Relaxed structures: Au2GaSn2

Films of Au2GaSn2 were cut with (010) or (110) faces. Each has the bulk's composition, and bare surfaces. Indices refer to the conventional cell of the ordered crystal (Cmc21). The in-plane lattice was held at the bulk's, and all atoms relaxed.

Au2GaSn2 (Cmc21), relaxed in r2SCAN+rVV10:
{"group": "Cmc2_1", "cell": {"a": 4.282, "b": 13.016, "c": 8.479}, "sites": [["Au", "4a", 0, 0.0501, 0.4983], ["Au", "4a", 0, 0.2561, 0.5966], ["Ga", "4a", 0, 0.3581, 0.1106], ["Sn", "4a", 0, 0.1243, 0.1934], ["Sn", "4a", 0, 0.4313, 0.4126]]}

The (010) surface of Au2GaSn2 (Cmc21), 13.0 Å film, relaxed in r2SCAN+rVV10:
20
Lattice="4.282 0 0 0 8.4789 0 0 0 24.7229" pbc="T T F"
Sn 0 4.914 7.125
Sn 2.141 2.821 7.365
Ga 2.141 0.072 8.067
Au 0 7.289 8.459
Au 0 1.689 9.045
Au 2.141 5.27 9.088
Ga 0 5.656 10.636
Sn 2.141 2.465 10.651
Sn 0 8.38 11.24
Au 2.141 4.88 11.952
Au 2.141 0.64 12.771
Sn 0 4.14 13.483
Ga 0 1.416 14.087
Sn 2.141 6.704 14.072
Au 2.141 1.031 15.635
Au 0 5.929 15.678
Au 0 3.049 16.264
Ga 2.141 4.312 16.656
Sn 2.141 7.061 17.358
Sn 0 0.675 17.598

The (110) surface of Au2GaSn2 (Cmc21), 8.1 Å film, relaxed in r2SCAN:
20
Lattice="6.874 0 0 0 8.578 0 0 0 20.5428" pbc="T T F"
Sn 6.178 3.16 6.423
Sn 3.92 1.285 7.438
Sn 6.205 5.861 7.807
Ga 1.217 1.384 7.867
Au 1.381 3.987 8.224
Au 4.19 3.961 8.375
Au 6.115 8.521 8.604
Ga 2.676 5.542 9.859
Au 2.664 2.127 10.086
Sn 3.736 8.116 10.101
Sn 6.011 3.827 10.442
Au 0.209 6.416 10.456
Ga 0.197 1.253 10.684
Au 3.632 4.232 11.939
Au 5.557 8.25 12.168
Au 1.492 8.276 12.319
Sn 3.542 1.572 12.735
Ga 1.655 5.673 12.676
Sn 5.827 5.574 13.105
Sn 3.569 7.449 14.119

The (110) surface of Au2GaSn2 (Cmc21), 8.1 Å film, relaxed in PBEsol:
20
Lattice="6.8413 0 0 0 8.51 0 0 0 20.5428" pbc="T T F"
Sn 6.132 3.122 6.473
Sn 3.883 1.272 7.485
Sn 6.12 5.831 7.804
Ga 1.194 1.351 7.918
Au 1.333 3.949 8.252
Au 4.13 3.932 8.377
Au 6.041 8.45 8.631
Ga 2.649 5.492 9.855
Au 2.652 2.15 10.113
Sn 3.68 8.046 10.161
Sn 6.02 3.791 10.382
Au 0.208 6.405 10.43
Ga 0.211 1.237 10.688
Au 3.66 4.195 11.912
Au 5.571 8.187 12.166
Au 1.527 8.204 12.29
Ga 1.665 5.606 12.625
Sn 3.581 1.576 12.739
Sn 5.818 5.527 13.058
Sn 3.569 7.377 14.07

The (110) surface of Au2GaSn2 (Cmc21), 8.1 Å film, relaxed in r2SCAN+rVV10:
20
Lattice="6.8522 0 0 0 8.4789 0 0 0 20.5428" pbc="T T F"
Sn 6.166 3.09 6.432
Sn 3.899 1.249 7.441
Sn 6.176 5.803 7.791
Ga 1.224 1.353 7.897
Au 1.371 3.951 8.229
Au 4.174 3.916 8.368
Au 6.084 8.431 8.622
Ga 2.667 5.491 9.852
Au 2.658 2.121 10.1
Sn 3.722 8.029 10.119
Sn 5.995 3.789 10.424
Au 0.206 6.361 10.443
Ga 0.197 1.252 10.691
Au 3.632 4.192 11.921
Au 5.542 8.156 12.175
Au 1.493 8.191 12.313
Ga 1.64 5.593 12.646
Sn 3.54 1.564 12.752
Sn 5.817 5.489 13.102
Sn 3.55 7.33 14.111
